Relaxed structures: CsAlH2

In CsAlH2, a fraction x of the Al atoms was replaced by Ga. Every composition used one cell of 16 atoms with 4 of these sites, and the atoms and the lattice relaxed.

CsAlH2 (Cmcm), relaxed in r2SCAN (VASP):
{"group": "Cmcm", "cell": {"a": 6.09, "b": 12.899, "c": 4.864}, "sites": [["Al", "4c", 0, 0.4527, 0.25], ["Cs", "4c", 0, 0.1478, 0.25], ["H", "8g", 0.2092, 0.3689, 0.25]]}

CsAlH2 (Cmcm), relaxed in PBEsol (VASP):
{"group": "Cmcm", "cell": {"a": 5.944, "b": 12.722, "c": 4.844}, "sites": [["Al", "4c", 0, 0.4527, 0.25], ["Cs", "4c", 0, 0.1478, 0.25], ["H", "8g", 0.2151, 0.3667, 0.25]]}

Cs2AlGaH4 (Pm), relaxed in r2SCAN (VASP) (doubtful):
{"group": "Pm", "cell": {"a": 6.101, "b": 4.757, "c": 7.064, "beta": 115.56}, "sites": [["Al", "1b", 0.545, 0.5, 0.0902], ["Cs", "1a", 0.1457, 0, 0.2914], ["Cs", "1b", 0.8525, 0.5, 0.7049], ["Ga", "1a", 0.4558, 0, 0.9117], ["H", "1a", 0.1671, 0, 0.7413], ["H", "1a", 0.5741, 0, 0.7413], ["H", "1b", 0.4216, 0.5, 0.2598], ["H", "1b", 0.8381, 0.5, 0.2595]]}

Cs2AlGaH4 (Pm), relaxed in PBEsol (VASP):
{"group": "Pm", "cell": {"a": 5.954, "b": 4.737, "c": 6.956, "beta": 115.33}, "sites": [["Al", "1b", 0.545, 0.5, 0.0899], ["Cs", "1a", 0.1455, 0, 0.2907], ["Cs", "1b", 0.8519, 0.5, 0.704], ["Ga", "1a", 0.4553, 0, 0.911], ["H", "1a", 0.1602, 0, 0.7381], ["H", "1a", 0.5775, 0, 0.738], ["H", "1b", 0.4183, 0.5, 0.2643], ["H", "1b", 0.8462, 0.5, 0.2639]]}

Cs2AlGaH4 (Pm), relaxed in HSE06 (VASP):
{"group": "Pm", "cell": {"a": 6.089, "b": 4.764, "c": 7.141, "beta": 115.2}, "sites": [["Al", "1b", 0.5453, 0.5, 0.0906], ["Cs", "1a", 0.1476, 0, 0.2952], ["Cs", "1b", 0.8507, 0.5, 0.7014], ["Ga", "1a", 0.4554, 0, 0.9108], ["H", "1a", 0.1661, 0, 0.7418], ["H", "1a", 0.5755, 0, 0.7415], ["H", "1b", 0.4215, 0.5, 0.2595], ["H", "1b", 0.838, 0.5, 0.2592]]}

Cs4AlGa3H8 (Cm), relaxed in r2SCAN (VASP) (doubtful):
{"group": "Cm", "cell": {"a": 12.187, "b": 9.451, "c": 7.039, "beta": 115.69}, "sites": [["Al", "2a", 0.1496, 0.5, 0.096], ["Cs", "2a", 0.297, 0, 0.7004], ["Cs", "2a", 0.3067, 0.5, 0.7149], ["Cs", "4b", 0.4475, 0.2482, 0.2903], ["Ga", "2a", 0.145, 0, 0.0813], ["Ga", "4b", 0.1032, 0.25, 0.9125], ["H", "2a", 0.0829, 0, 0.2482], ["H", "2a", 0.0899, 0.5, 0.2686], ["H", "2a", 0.289, 0, 0.2554], ["H", "2a", 0.2968, 0.5, 0.2636], ["H", "4b", 0.1623, 0.2504, 0.7415], ["H", "4b", 0.4585, 0.2495, 0.7415]]}

Cs4AlGa3H8 (Cm), relaxed in PBEsol (VASP):
{"group": "Cm", "cell": {"a": 11.893, "b": 9.405, "c": 6.929, "beta": 115.41}, "sites": [["Al", "2a", 0.1492, 0.5, 0.0952], ["Cs", "2a", 0.2977, 0, 0.7009], ["Cs", "2a", 0.3058, 0.5, 0.7133], ["Cs", "4b", 0.4475, 0.2486, 0.2903], ["Ga", "2a", 0.1452, 0, 0.0822], ["Ga", "4b", 0.1031, 0.2492, 0.9119], ["H", "2a", 0.0819, 0, 0.2529], ["H", "2a", 0.0875, 0.5, 0.2722], ["H", "2a", 0.2927, 0, 0.2579], ["H", "2a", 0.3003, 0.5, 0.2681], ["H", "4b", 0.1641, 0.2498, 0.7382], ["H", "4b", 0.4552, 0.2499, 0.7383]]}

Cs4AlGa3H8 (Cm), relaxed in HSE06 (VASP):
{"group": "Cm", "cell": {"a": 12.176, "b": 9.472, "c": 7.128, "beta": 115.36}, "sites": [["Al", "2a", 0.1493, 0.5, 0.0952], ["Cs", "2a", 0.2969, 0, 0.6977], ["Cs", "2a", 0.3049, 0.5, 0.7092], ["Cs", "4b", 0.4486, 0.2485, 0.2947], ["Ga", "2a", 0.1453, 0, 0.083], ["Ga", "4b", 0.103, 0.2499, 0.9117], ["H", "2a", 0.0831, 0, 0.2496], ["H", "2a", 0.0891, 0.5, 0.2662], ["H", "2a", 0.2897, 0, 0.2552], ["H", "2a", 0.2962, 0.5, 0.2625], ["H", "4b", 0.1631, 0.25, 0.7424], ["H", "4b", 0.4581, 0.2496, 0.7419]]}

CsGaH2 (P21/m), relaxed in PBEsol (VASP):
{"group": "P2_1/m", "cell": {"a": 5.94, "b": 4.666, "c": 6.902, "beta": 115.47}, "sites": [["Cs", "2e", 0.1451, 0.25, 0.2899], ["Ga", "2e", 0.4562, 0.25, 0.9127], ["H", "2e", 0.16, 0.25, 0.7388], ["H", "2e", 0.4219, 0.75, 0.2615]]}
